Relaxed structures: InGaSe2

Hydrostatic pressure was applied to InGaSe2. The atoms and the lattice relaxed at each pressure.

InGaSe2 (R3m), relaxed in r2SCAN+D3(BJ) (our DFT code):
{"group": "R3m", "cell": {"a": 3.88, "c": 24.755}, "sites": [["Ga", "3a", 0, 0, 0.0554], ["In", "3a", 0, 0, 0.9498], ["Se", "3a", 0, 0, 0.5622], ["Se", "3a", 0, 0, 0.7665]]}

InGaSe2 (R3m), relaxed in rVV10 (our DFT code):
{"group": "R3m", "cell": {"a": 3.977, "c": 24.544}, "sites": [["Ga", "3a", 0, 0, 0.9432], ["In", "3a", 0, 0, 0.0517], ["Se", "3a", 0, 0, 0.2307], ["Se", "3a", 0, 0, 0.4404]]}

InGaSe2 (R3m), relaxed in LDA (CP2K):
{"group": "R3m", "cell": {"a": 3.847, "c": 24.136}, "sites": [["Ga", "3a", 0, 0, 0.0561], ["In", "3a", 0, 0, 0.9491], ["Se", "3a", 0, 0, 0.5598], ["Se", "3a", 0, 0, 0.769]]}

InGaSe2 (R3m), at 2 GPa, relaxed in r2SCAN+D3(BJ) (our DFT code):
{"group": "R3m", "cell": {"a": 3.832, "c": 23.897}, "sites": [["Ga", "3a", 0, 0, 0.0569], ["In", "3a", 0, 0, 0.9487], ["Se", "3a", 0, 0, 0.5586], ["Se", "3a", 0, 0, 0.7698]]}

InGaSe2 (R3m), at 2 GPa, relaxed in rVV10 (our DFT code):
{"group": "R3m", "cell": {"a": 3.92, "c": 23.862}, "sites": [["Ga", "3a", 0, 0, 0.9421], ["In", "3a", 0, 0, 0.0524], ["Se", "3a", 0, 0, 0.2281], ["Se", "3a", 0, 0, 0.4434]]}

InGaSe2 (R3m), at 2 GPa, relaxed in LDA (CP2K):
{"group": "R3m", "cell": {"a": 3.803, "c": 23.372}, "sites": [["Ga", "3a", 0, 0, 0.0576], ["In", "3a", 0, 0, 0.9481], ["Se", "3a", 0, 0, 0.5563], ["Se", "3a", 0, 0, 0.7721]]}

InGaSe2 (R3m), at 4 GPa, relaxed in r2SCAN+D3(BJ) (our DFT code):
{"group": "R3m", "cell": {"a": 3.791, "c": 23.43}, "sites": [["Ga", "3a", 0, 0, 0.0577], ["In", "3a", 0, 0, 0.9483], ["Se", "3a", 0, 0, 0.5565], ["Se", "3a", 0, 0, 0.7716]]}

InGaSe2 (R3m), at 4 GPa, relaxed in rVV10 (our DFT code):
{"group": "R3m", "cell": {"a": 3.869, "c": 23.473}, "sites": [["Ga", "3a", 0, 0, 0.0584], ["In", "3a", 0, 0, 0.9475], ["Se", "3a", 0, 0, 0.5548], ["Se", "3a", 0, 0, 0.7734]]}

InGaSe2 (R3m), at 4 GPa, relaxed in LDA (CP2K):
{"group": "R3m", "cell": {"a": 3.763, "c": 22.96}, "sites": [["Ga", "3a", 0, 0, 0.0583], ["In", "3a", 0, 0, 0.9477], ["Se", "3a", 0, 0, 0.5543], ["Se", "3a", 0, 0, 0.7737]]}

InGaSe2 (R3m), at 6 GPa, relaxed in r2SCAN+D3(BJ) (our DFT code):
{"group": "R3m", "cell": {"a": 3.755, "c": 23.107}, "sites": [["Ga", "3a", 0, 0, 0.9418], ["In", "3a", 0, 0, 0.0519], ["Se", "3a", 0, 0, 0.2272], ["Se", "3a", 0, 0, 0.445]]}

InGaSe2 (R3m), at 6 GPa, relaxed in rVV10 (our DFT code):
{"group": "R3m", "cell": {"a": 3.826, "c": 23.186}, "sites": [["Ga", "3a", 0, 0, 0.0587], ["In", "3a", 0, 0, 0.9474], ["Se", "3a", 0, 0, 0.5535], ["Se", "3a", 0, 0, 0.7744]]}

InGaSe2 (R3m), at 6 GPa, relaxed in LDA (CP2K):
{"group": "R3m", "cell": {"a": 3.728, "c": 22.676}, "sites": [["Ga", "3a", 0, 0, 0.0587], ["In", "3a", 0, 0, 0.9476], ["Se", "3a", 0, 0, 0.5529], ["Se", "3a", 0, 0, 0.7749]]}
